Relaxed structures from a DFT study of Li on Cd's site in CdS (F-43m)

They can include metastable forms and reference structures, such as a clean host or a free molecule. Learned potentials proposed many of the starting structures, and made any amorphous part.

A periodic cell (Cd26LiS27, charge -1), relaxed in r2SCAN:
54
Lattice="-8.8163 0 8.8163 0 8.8163 8.8163 -8.8163 8.8163 0" pbc="T T T"
S -4.41 4.397 4.406
S -7.347 7.333 4.4
S -10.293 10.28 4.397
Cd -5.888 5.872 5.881
Cd -8.822 8.814 5.854
Cd -11.751 11.754 5.879
S -7.349 4.388 7.344
S -10.29 7.335 7.341
S -4.405 7.331 7.345
S -13.232 10.28 7.339
S -7.35 10.271 7.344
S -10.285 13.223 7.348
Cd -8.821 5.866 8.812
Cd -11.775 8.814 8.812
Cd -5.868 8.812 8.814
Cd -8.816 11.763 8.816
Li -8.814 17.564 8.815
Cd -14.739 11.711 8.853
Cd -11.73 14.722 8.854
S -16.222 10.219 10.223
S -10.256 16.192 10.249
S -10.289 4.387 10.283
S -13.232 7.333 10.286
S -7.348 7.333 10.286
S -10.288 10.272 10.284
S -4.405 10.278 10.288
S -13.23 13.205 10.276
S -7.348 13.225 10.285
Cd -11.751 5.872 11.745
Cd -14.735 8.856 11.714
Cd -17.595 11.71 11.707
Cd -5.885 11.752 11.749
Cd -8.858 14.724 11.723
Cd -11.73 17.594 11.72
Cd -8.819 8.812 11.767
Cd -11.764 11.754 11.763
Cd -14.693 14.677 11.759
S -10.288 7.332 13.229
S -13.223 10.257 13.228
S -7.345 10.278 13.229
S -16.175 13.204 13.22
S -10.274 13.204 13.229
S -13.225 16.155 13.223
Cd -11.712 8.853 14.738
Cd -8.86 11.704 14.737
Cd -14.688 11.754 14.685
Cd -17.596 14.723 14.721
Cd -11.763 14.673 14.686
Cd -14.725 17.595 14.718
S -10.219 10.217 16.23
S -13.221 13.204 16.174
S -16.197 16.193 16.192
Cd -11.713 11.704 17.589
Cd -14.726 14.724 17.59

A periodic cell (Cd26LiS27, charge +1), relaxed in r2SCAN:
54
Lattice="-8.8163 0 8.8163 0 8.8163 8.8163 -8.8163 8.8163 0" pbc="T T T"
Cd -2.862 3.002 0.147
Cd -0.147 3.01 2.866
Cd -5.853 2.925 2.964
Cd -5.7 8.547 3.115
S -10.317 10.29 4.349
S -4.411 4.462 4.405
S -7.438 7.352 4.377
Cd -3.142 8.54 5.675
Cd -2.97 2.928 5.846
Cd -5.852 5.979 5.845
Cd -8.863 8.891 5.865
Cd -5.909 11.755 5.907
Cd -8.756 14.596 5.883
Cd -8.671 3.002 5.955
S -7.329 4.625 7.326
S -10.329 7.394 7.303
S -13.282 10.29 7.315
S -10.308 13.178 7.325
S -4.381 7.352 7.432
S -7.354 10.27 7.352
S -9.554 1.679 8.082
Cd -5.948 3.01 8.668
Cd -5.888 14.592 8.748
Cd -8.818 6.054 8.814
Cd -11.767 8.891 8.769
Cd -8.82 11.77 8.814
Li -8.828 17.101 8.804
Cd -5.87 8.889 8.857
Cd -11.75 14.596 8.879
S -8.061 1.692 9.569
S -13.256 7.353 10.193
S -10.306 4.626 10.304
S -7.305 7.394 10.328
S -10.281 10.269 10.278
S -4.352 10.287 10.314
S -13.303 13.112 10.284
S -7.328 13.177 10.304
S -10.307 16.056 10.304
Cd -11.725 11.755 11.724
Cd -8.884 14.593 11.745
Cd -11.737 17.54 11.733
Cd -11.79 5.979 11.779
Cd -8.777 8.889 11.763
Cd -14.696 14.672 11.753
S -16.166 13.112 13.146
S -13.233 10.273 13.215
S -13.223 16.107 13.226
S -10.202 7.351 13.251
S -7.319 10.287 13.281
S -10.281 13.106 13.307
Cd -11.755 14.668 14.693
Cd -14.716 17.541 14.712
S -16.144 16.055 16.141
S -13.142 13.106 16.167

A periodic cell (Cd63LiS64, charge -1), relaxed in r2SCAN:
128
Lattice="-11.755 0 11.755 0 11.755 11.755 -11.755 11.755 0" pbc="T T T"
Cd -5.865 2.937 2.93
Cd -8.826 5.898 2.93
S -4.411 4.412 4.411
S -7.345 7.346 4.41
S -10.284 10.285 4.397
S -13.228 13.228 4.398
Cd -11.757 11.759 5.847
Cd -5.877 0.004 5.877
Cd -8.825 2.937 5.891
Cd -2.93 2.937 5.863
Cd -11.756 5.876 5.882
Cd -5.878 5.884 5.877
Cd -8.826 8.829 5.862
Cd -5.876 11.757 5.88
S -7.344 4.412 7.344
S -10.278 7.346 7.346
S -4.409 7.345 7.346
S -13.223 10.288 7.343
S -7.347 10.277 7.347
S -16.163 13.233 7.346
S -10.289 13.221 7.343
S -13.231 16.164 7.348
Cd -5.891 2.937 8.824
Cd -8.825 5.866 8.824
Cd -2.929 5.897 8.825
Cd -11.757 8.815 8.81
Cd -5.864 8.828 8.824
Cd -14.699 11.757 8.81
Cd -8.812 11.759 8.81
Cd -11.754 14.702 8.811
S -10.282 4.399 10.283
S -13.223 7.343 10.287
S -7.346 7.345 10.278
S -16.167 10.287 10.287
S -10.284 10.283 10.284
S -4.398 10.282 10.285
S -19.11 13.228 10.282
S -13.226 13.225 10.284
S -7.344 13.22 10.288
S -16.162 16.165 10.278
S -10.288 16.166 10.289
S -13.226 19.114 10.284
Cd -17.628 5.876 11.754
Cd -11.756 5.852 11.754
Cd -5.882 5.877 11.755
Cd -14.7 8.814 11.753
Cd -8.812 8.813 11.755
Cd -17.663 11.759 11.753
Cd -11.756 11.757 11.755
Cd -5.85 11.758 11.755
Cd -20.626 14.643 11.789
Cd -14.699 14.702 11.756
Cd -8.812 14.701 11.753
Cd -11.755 17.665 11.755
Cd -14.652 20.618 11.791
Li -11.752 23.472 11.757
S -13.227 4.399 13.228
S -16.164 7.346 13.232
S -10.288 7.342 13.222
S -19.112 10.284 13.226
S -13.226 10.283 13.226
S -7.344 10.286 13.223
S -22.1 13.158 13.164
S -16.167 13.221 13.221
S -10.284 13.225 13.226
S -4.4 13.227 13.228
S -19.109 16.153 13.209
S -13.221 16.166 13.222
S -7.349 16.165 13.232
S -16.164 19.099 13.213
S -10.284 19.114 13.226
S -13.175 22.09 13.175
Cd -20.62 11.794 14.645
Cd -23.476 14.642 14.637
Cd -14.649 23.481 14.647
Cd -14.686 5.866 14.685
Cd -17.647 8.829 14.684
Cd -11.755 8.813 14.698
Cd -14.7 11.759 14.698
Cd -8.812 11.757 14.699
Cd -17.647 14.694 14.692
Cd -11.757 14.701 14.699
Cd -20.574 17.618 14.691
Cd -14.694 17.645 14.694
Cd -17.621 20.573 14.693
Cd -11.791 20.619 14.652
S -13.232 7.346 16.164
S -16.163 10.277 16.164
S -10.287 10.286 16.167
S -19.105 13.207 16.16
S -13.222 13.22 16.167
S -7.347 13.233 16.164
S -22.056 16.152 16.155
S -16.16 16.155 16.163
S -10.279 16.165 16.162
S -19.105 19.098 16.16
S -13.211 19.1 16.164
S -16.161 22.052 16.161
Cd -11.755 5.876 17.628
Cd -14.686 8.828 17.647
Cd -20.573 14.694 17.618
Cd -14.692 14.693 17.649
Cd -17.632 17.632 17.633
Cd -20.572 20.573 17.644
Cd -14.694 20.574 17.62
Cd -11.755 11.758 17.661
S -13.225 10.282 19.113
S -16.155 13.205 19.11
S -10.282 13.227 19.11
S -19.103 16.155 19.105
S -13.207 16.151 19.111
S -22.053 19.099 19.102
S -16.159 19.099 19.106
S -19.103 22.052 19.103
Cd -14.642 11.791 20.625
Cd -11.79 14.64 20.628
Cd -17.617 14.693 20.573
Cd -20.571 17.646 20.571
Cd -14.691 17.618 20.574
Cd -23.474 20.618 20.614
Cd -17.644 20.574 20.571
Cd -20.616 23.481 20.615
S -13.16 13.152 22.106
S -16.154 16.152 22.058
S -19.101 19.099 22.054
S -22.089 22.09 22.09
Cd -14.638 14.641 23.475
Cd -20.613 20.619 23.475

A periodic cell (Cd63LiS64, charge +1), relaxed in r2SCAN:
128
Lattice="-11.755 0 11.755 0 11.755 11.755 -11.755 11.755 0" pbc="T T T"
Cd -5.829 5.836 0.006
Cd -2.862 3.025 0.168
Cd -0.164 3.031 2.867
Cd -5.857 2.938 2.955
Cd -8.793 5.868 2.962
Cd -3.024 6.024 3.021
Cd -8.576 11.427 3.179
S -4.422 4.444 4.421
S -7.352 7.402 4.403
S -10.373 10.269 4.395
S -13.247 13.234 4.356
Cd -0.009 5.84 5.831
Cd -8.8 2.938 5.898
Cd -2.956 2.94 5.857
Cd -11.748 5.836 5.926
Cd -5.879 5.932 5.876
Cd -8.825 8.86 5.876
Cd -11.796 11.812 5.875
Cd -8.87 14.713 5.879
S -7.334 4.444 7.333
S -10.305 7.406 7.314
S -4.405 7.402 7.349
S -13.245 10.311 7.317
S -7.338 10.334 7.335
S -16.177 13.233 7.333
S -10.303 13.233 7.346
S -13.24 16.16 7.323
Cd -3.196 11.423 8.559
Cd -8.733 6.023 8.731
Cd -5.897 2.94 8.798
Cd -14.671 5.877 8.839
Cd -2.963 5.87 8.791
Cd -11.76 8.878 8.797
Cd -5.88 8.86 8.822
Cd -14.706 11.775 8.804
Cd -8.825 11.791 8.823
Cd -11.775 14.715 8.815
Cd -8.802 17.6 8.8
Cd -11.689 20.477 8.84
Cd -11.588 3.025 8.894
Cd -5.88 14.712 8.869
S -10.241 4.659 10.242
S -13.25 7.425 10.26
S -7.316 7.407 10.304
S -16.192 10.311 10.264
S -10.283 10.316 10.283
S -19.153 13.234 10.262
S -13.233 13.232 10.277
S -7.346 13.232 10.302
S -16.187 16.16 10.27
S -10.281 16.154 10.28
S -13.236 19.058 10.274
S -4.396 10.269 10.37
S -12.493 1.714 11.018
Cd -8.887 3.031 11.59
Cd -5.923 5.84 11.746
Cd -14.712 8.878 11.75
Cd -17.634 11.812 11.713
Cd -14.694 14.715 11.734
Cd -8.841 20.474 11.685
Li -11.761 23.013 11.749
Cd -11.755 6.033 11.755
Cd -8.798 8.879 11.759
Cd -11.755 11.785 11.754
Cd -5.876 11.811 11.794
Cd -8.816 14.714 11.774
Cd -11.756 17.613 11.754
Cd -14.67 20.477 11.822
S -11 1.72 12.509
S -19.116 10.27 13.136
S -16.196 7.406 13.204
S -10.26 7.426 13.25
S -13.227 10.316 13.227
S -7.317 10.311 13.246
S -16.164 13.233 13.207
S -10.277 13.231 13.233
S -4.356 13.231 13.247
S -19.186 16.102 13.193
S -13.229 16.154 13.229
S -7.323 16.158 13.239
S -16.208 19.033 13.239
S -10.274 19.056 13.235
S -13.228 21.965 13.229
S -13.268 4.66 13.269
Cd -17.631 14.713 14.64
Cd -8.838 5.881 14.672
Cd -17.635 8.86 14.683
Cd -11.751 8.879 14.712
Cd -14.687 11.791 14.685
Cd -8.805 11.774 14.706
Cd -11.736 14.714 14.694
Cd -14.709 17.6 14.708
Cd -11.823 20.474 14.669
Cd -17.634 20.553 14.703
Cd -14.671 23.423 14.671
S -19.143 13.255 16.121
S -22.072 16.102 16.079
S -13.206 7.407 16.194
S -16.175 10.334 16.171
S -10.264 10.311 16.193
S -13.208 13.232 16.163
S -7.333 13.232 16.177
S -16.177 16.116 16.177
S -10.271 16.158 16.187
S -13.238 19.03 16.21
S -19.109 19.066 16.156
S -16.169 22.016 16.171
Cd -14.689 8.86 17.629
Cd -17.639 11.825 17.626
Cd -11.716 11.81 17.634
Cd -14.64 14.712 17.63
Cd -17.632 17.623 17.633
Cd -20.562 20.553 17.631
Cd -14.702 20.551 17.635
Cd -17.632 23.496 17.632
S -13.141 10.269 19.113
S -16.133 13.255 19.132
S -19.088 16.116 19.088
S -22.027 19.033 19.057
S -16.153 19.063 19.111
S -19.093 22.016 19.095
S -10.264 13.232 19.154
S -13.192 16.095 19.191
Cd -17.63 20.551 20.562
Cd -20.593 23.423 20.594
S -19.055 19.029 22.026
S -22.036 21.965 22.036
S -16.074 16.094 22.073

A periodic cell (Cd26LiS27, charge +1), relaxed in HSE06:
54
Lattice="-8.8163 0 8.8163 0 8.8163 8.8163 -8.8163 8.8163 0" pbc="T T T"
Cd -2.868 3.005 0.152
Cd -0.153 3.012 2.872
Cd -5.85 2.936 2.967
Cd -5.694 8.532 3.122
S -4.411 4.473 4.405
S -7.426 7.351 4.383
S -10.322 10.293 4.352
Cd -3.148 8.527 5.669
Cd -2.973 2.939 5.843
Cd -8.665 3.004 5.949
Cd -5.859 5.971 5.851
Cd -8.861 8.889 5.861
Cd -5.907 11.751 5.904
Cd -8.765 14.602 5.882
S -7.335 4.613 7.333
S -10.326 7.398 7.306
S -13.28 10.293 7.309
S -10.305 13.177 7.328
S -4.388 7.351 7.42
S -7.353 10.269 7.35
S -9.553 1.688 8.082
Cd -5.943 3.013 8.662
Cd -8.818 6.053 8.815
Cd -11.771 8.889 8.771
Cd -8.819 11.764 8.813
Cd -5.886 14.597 8.757
Li -8.823 17.105 8.809
Cd -5.867 8.888 8.855
Cd -11.751 14.602 8.869
S -8.064 1.703 9.566
S -13.25 7.352 10.205
S -10.3 4.613 10.298
S -7.308 7.397 10.325
S -10.282 10.269 10.279
S -4.355 10.29 10.32
S -13.298 13.117 10.279
S -7.331 13.176 10.301
S -10.302 16.05 10.3
Cd -11.728 11.751 11.726
Cd -8.874 14.598 11.747
Cd -11.732 17.539 11.729
Cd -11.783 5.971 11.773
Cd -8.778 8.887 11.767
Cd -14.698 14.671 11.752
S -10.214 7.35 13.245
S -13.234 10.261 13.215
S -16.17 13.117 13.151
S -13.223 16.106 13.225
S -7.314 10.29 13.278
S -10.278 13.11 13.301
Cd -11.753 14.668 14.695
Cd -14.719 17.538 14.716
S -16.149 16.05 16.146
S -13.147 13.11 16.17

A periodic cell (Cd26LiS27, charge -1), relaxed in HSE06:
54
Lattice="-8.8163 0 8.8163 0 8.8163 8.8163 -8.8163 8.8163 0" pbc="T T T"
S -4.41 4.397 4.406
S -7.347 7.333 4.4
S -10.293 10.28 4.397
Cd -5.888 5.872 5.881
Cd -8.822 8.814 5.854
Cd -11.751 11.754 5.879
S -7.349 4.388 7.344
S -10.29 7.335 7.341
S -4.405 7.331 7.345
S -13.232 10.28 7.339
S -7.35 10.271 7.344
S -10.285 13.223 7.348
Cd -8.821 5.866 8.812
Cd -11.775 8.814 8.812
Cd -5.868 8.812 8.814
Cd -8.816 11.763 8.816
Li -8.814 17.564 8.815
Cd -14.739 11.711 8.853
Cd -11.73 14.722 8.854
S -16.222 10.219 10.223
S -10.256 16.192 10.249
S -10.289 4.387 10.283
S -13.232 7.333 10.286
S -7.348 7.333 10.286
S -10.288 10.272 10.284
S -4.405 10.278 10.288
S -13.23 13.205 10.276
S -7.348 13.225 10.285
Cd -11.751 5.872 11.745
Cd -14.735 8.856 11.714
Cd -17.595 11.71 11.707
Cd -5.885 11.752 11.749
Cd -8.858 14.724 11.723
Cd -11.73 17.594 11.72
Cd -8.819 8.812 11.767
Cd -11.764 11.754 11.763
Cd -14.693 14.677 11.759
S -10.288 7.332 13.229
S -13.223 10.257 13.228
S -7.345 10.278 13.229
S -16.175 13.204 13.22
S -10.274 13.204 13.229
S -13.225 16.155 13.223
Cd -11.712 8.853 14.738
Cd -8.86 11.704 14.737
Cd -14.688 11.754 14.685
Cd -17.596 14.723 14.721
Cd -11.763 14.673 14.686
Cd -14.725 17.595 14.718
S -10.219 10.217 16.23
S -13.221 13.204 16.174
S -16.197 16.193 16.192
Cd -11.713 11.704 17.589
Cd -14.726 14.724 17.59

A periodic cell (Cd26LiS27, net moment 1 μB), relaxed in HSE06:
54
Lattice="-8.8163 0 8.8163 0 8.8163 8.8163 -8.8163 8.8163 0" pbc="T T T"
Cd -2.941 5.879 2.937
S -4.412 4.393 4.409
S -7.351 7.331 4.4
S -10.289 10.271 4.401
Cd -2.937 2.939 5.878
Cd -5.885 5.883 5.878
Cd -8.821 8.811 5.868
S -7.346 4.392 7.344
S -10.293 7.329 7.347
S -4.404 7.33 7.347
S -13.227 10.274 7.343
S -7.352 10.269 7.349
S -10.288 13.217 7.346
Cd -8.821 5.863 8.817
Cd -11.772 8.809 8.819
Cd -5.872 8.811 8.816
Cd -14.731 11.723 8.848
Cd -8.824 11.758 8.819
Li -8.82 17.608 8.825
Cd -11.719 14.732 8.851
S -16.216 10.223 10.221
S -10.239 16.203 10.234
S -10.291 4.386 10.29
S -13.236 7.327 10.288
S -7.349 7.329 10.291
S -10.293 10.269 10.291
S -4.405 10.271 10.287
S -13.223 13.211 10.274
S -7.351 13.216 10.285
Cd -14.741 8.849 11.713
Cd -17.599 11.711 11.709
Cd -5.884 11.756 11.749
Cd -8.859 14.732 11.714
Cd -11.717 17.597 11.713
Cd -8.823 8.81 11.768
Cd -11.77 11.751 11.767
Cd -14.693 14.68 11.762
S -10.291 7.327 13.234
S -13.227 10.253 13.227
S -7.346 10.274 13.226
S -16.174 13.202 13.222
S -10.275 13.209 13.223
S -13.221 16.159 13.22
Cd -11.715 8.849 14.739
Cd -8.853 11.72 14.731
Cd -14.688 11.751 14.686
Cd -17.6 14.724 14.728
Cd -11.765 14.678 14.69
Cd -14.723 17.606 14.719
S -10.22 10.216 16.22
S -13.222 13.201 16.174
S -16.198 16.195 16.196
Cd -11.711 11.709 17.597
Cd -14.732 14.723 17.596

A periodic cell (Cd26LiS27, charge +1), relaxed in DD-RSH-CAM:
54
Lattice="-8.8163 0 8.8163 0 8.8163 8.8163 -8.8163 8.8163 0" pbc="T T T"
Cd -2.866 3.001 0.152
Cd -0.152 3.009 2.869
Cd -5.85 2.935 2.968
Cd -5.713 8.55 3.104
S -4.411 4.476 4.405
S -7.425 7.353 4.383
S -10.322 10.294 4.352
Cd -3.13 8.544 5.687
Cd -2.973 2.939 5.842
Cd -5.862 5.969 5.854
Cd -8.861 8.888 5.86
Cd -5.905 11.749 5.902
Cd -8.766 14.603 5.88
Cd -8.665 3.001 5.952
S -7.337 4.611 7.335
S -10.327 7.399 7.305
S -13.28 10.293 7.309
S -7.353 10.269 7.35
S -10.305 13.178 7.327
S -4.387 7.353 7.419
S -9.549 1.682 8.086
Cd -5.946 3.009 8.663
Cd -8.818 6.054 8.815
Cd -11.772 8.888 8.771
Cd -8.819 11.763 8.813
Cd -5.884 14.598 8.758
Li -8.823 17.101 8.809
Cd -5.866 8.887 8.855
Cd -11.752 14.603 8.867
S -8.067 1.696 9.563
S -13.251 7.354 10.206
S -10.297 4.611 10.295
S -7.307 7.398 10.326
S -10.283 10.269 10.28
S -4.355 10.29 10.32
S -13.299 13.115 10.279
S -7.33 13.176 10.302
S -10.298 16.053 10.296
Cd -11.73 11.749 11.728
Cd -8.873 14.599 11.748
Cd -11.731 17.539 11.728
Cd -11.78 5.969 11.77
Cd -8.778 8.886 11.768
Cd -14.697 14.67 11.752
S -16.171 13.116 13.15
S -10.215 7.352 13.245
S -13.234 10.256 13.215
S -13.223 16.108 13.225
S -7.314 10.29 13.279
S -10.278 13.109 13.302
Cd -11.753 14.667 14.695
Cd -14.721 17.539 14.717
S -13.146 13.108 16.17
S -16.153 16.053 16.15

A periodic cell (Cd26LiS27, charge -1), relaxed in DD-RSH-CAM:
54
Lattice="-8.8163 0 8.8163 0 8.8163 8.8163 -8.8163 8.8163 0" pbc="T T T"
S -4.409 4.4 4.407
S -7.348 7.334 4.401
S -10.291 10.278 4.402
Cd -5.884 5.878 5.877
Cd -8.821 8.813 5.86
Cd -11.754 11.753 5.877
S -7.345 4.395 7.343
S -10.29 7.335 7.342
S -4.405 7.331 7.345
S -13.228 10.278 7.341
S -7.35 10.274 7.345
S -10.289 13.219 7.344
Cd -8.82 5.864 8.812
Cd -11.772 8.813 8.812
Cd -5.869 8.811 8.813
Cd -14.744 11.705 8.846
Cd -8.819 11.764 8.814
Cd -11.725 14.724 8.85
Li -8.814 17.575 8.817
S -16.224 10.212 10.223
S -10.246 16.198 10.241
S -10.29 4.396 10.287
S -13.23 7.334 10.284
S -7.348 7.332 10.286
S -10.288 10.274 10.284
S -4.41 10.276 10.286
S -13.231 13.203 10.271
S -7.347 13.219 10.285
Cd -11.756 5.878 11.749
Cd -14.736 8.848 11.711
Cd -17.602 11.705 11.702
Cd -8.854 14.726 11.719
Cd -11.724 17.599 11.715
Cd -8.82 8.811 11.765
Cd -11.765 11.754 11.762
Cd -5.883 11.754 11.75
Cd -14.691 14.677 11.759
S -10.288 7.331 13.228
S -13.223 10.254 13.226
S -7.345 10.276 13.224
S -16.179 13.203 13.218
S -10.272 13.203 13.229
S -13.226 16.159 13.222
Cd -11.713 8.844 14.737
Cd -8.852 11.701 14.742
Cd -14.687 11.754 14.684
Cd -17.6 14.725 14.725
Cd -11.764 14.676 14.685
Cd -14.731 17.599 14.726
S -10.222 10.204 16.229
S -13.22 13.202 16.177
S -16.206 16.198 16.203
Cd -11.708 11.702 17.598
Cd -14.728 14.726 17.595

A periodic cell (Cd26LiS27, net moment 1 μB), relaxed in DD-RSH-CAM:
54
Lattice="-8.8163 0 8.8163 0 8.8163 8.8163 -8.8163 8.8163 0" pbc="T T T"
Cd -2.976 0.103 2.973
Cd -8.769 5.83 2.983
S -4.411 4.399 4.407
S -7.338 7.346 4.411
S -10.268 10.303 4.419
Cd -2.953 2.941 5.883
Cd -11.747 5.867 5.888
Cd -5.882 5.872 5.877
Cd -8.815 8.814 5.879
S -7.347 4.389 7.346
S -10.281 7.34 7.346
S -4.413 7.347 7.334
S -13.236 10.267 7.345
S -7.343 10.282 7.34
S -10.276 13.211 7.335
Li -8.692 0.098 8.694
Cd -2.981 5.834 8.758
Cd -8.817 5.867 8.812
Cd -11.764 8.81 8.816
Cd -5.882 8.814 8.81
Cd -14.749 11.701 8.836
Cd -8.817 11.746 8.814
S -16.232 10.209 10.24
S -10.287 4.404 10.284
S -13.225 7.335 10.285
S -7.348 7.34 10.279
S -10.283 10.271 10.28
S -4.42 10.302 10.265
S -13.233 13.196 10.284
S -7.34 13.213 10.274
S -10.393 16.059 10.391
Cd -8.783 2.925 11.704
Cd -5.891 5.87 11.742
Cd -14.717 8.843 11.713
Cd -11.756 5.879 11.751
Cd -8.821 8.809 11.758
Cd -11.76 11.732 11.759
Cd -5.889 11.757 11.762
S -10.287 7.335 13.221
S -13.225 10.258 13.226
S -7.347 10.265 13.231
S -16.164 13.213 13.217
S -10.285 13.191 13.237
S -13.211 16.146 13.209
Cd -8.793 5.904 14.695
Cd -11.712 8.844 14.716
Cd -8.84 11.696 14.748
Cd -14.686 11.755 14.682
Cd -14.733 17.601 14.727
S -10.237 10.204 16.234
S -13.22 13.211 16.164
S -16.211 16.172 16.207
Cd -11.705 11.737 17.593
Cd -14.7 14.719 17.605

A periodic cell (Cd26LiS27, net moment 1 μB), relaxed in HSE06:
54
Lattice="-8.8163 0 8.8163 0 8.8163 8.8163 -8.8163 8.8163 0" pbc="T T T"
Cd -2.941 5.879 2.937
S -4.413 4.394 4.41
S -7.356 7.325 4.401
S -10.295 10.274 4.401
Cd -2.942 2.938 5.88
Cd -5.886 5.883 5.88
Cd -8.819 8.815 5.864
S -7.347 4.386 7.345
S -10.29 7.332 7.344
S -13.234 10.27 7.344
S -7.349 10.275 7.347
S -10.295 13.218 7.349
S -4.404 7.325 7.352
Li -8.755 0.033 8.759
Cd -8.818 5.866 8.814
Cd -11.77 8.81 8.817
Cd -5.868 8.816 8.814
Cd -8.822 11.763 8.817
Cd -14.734 11.719 8.851
Cd -11.722 14.729 8.862
S -16.217 10.221 10.228
S -10.251 16.194 10.246
S -10.29 4.389 10.288
S -13.235 7.328 10.287
S -7.345 7.332 10.287
S -10.291 10.271 10.288
S -4.404 10.273 10.293
S -13.228 13.204 10.278
S -7.354 13.218 10.293
Cd -14.742 8.842 11.717
Cd -17.602 11.714 11.71
Cd -8.87 14.728 11.718
Cd -11.717 17.599 11.712
Cd -8.821 8.81 11.765
Cd -11.771 11.748 11.768
Cd -5.886 11.755 11.753
Cd -14.691 14.681 11.759
S -10.29 7.328 13.233
S -13.228 10.249 13.228
S -7.346 10.27 13.232
S -16.176 13.205 13.221
S -10.28 13.202 13.228
S -13.221 16.155 13.22
Cd -11.718 8.843 14.739
Cd -8.857 11.715 14.734
Cd -14.686 11.755 14.684
Cd -17.606 14.72 14.725
Cd -11.764 14.679 14.689
Cd -14.722 17.599 14.717
S -10.227 10.214 16.222
S -13.221 13.204 16.177
S -16.195 16.185 16.193
Cd -11.713 11.711 17.599
Cd -14.73 14.718 17.603
